Relaxed structures: TiGeO4

In TiGeO4, every Ti atom was replaced by Zr or Hf. Each began in the structure of TiGeO4, and the atoms and the lattice relaxed within its symmetry.

HfGeO4 (Cmmm), held on the lattice of TiGeO4, relaxed in PBEsol (VASP):
{"group": "Cmmm", "cell": {"a": 6.403, "b": 6.429, "c": 2.894}, "sites": [["Ge", "2b", 0, 0.5, 0], ["Hf", "2d", 0, 0, 0.5], ["O", "4g", 0.2136, 0, 0], ["O", "4j", 0, 0.3138, 0.5]]}
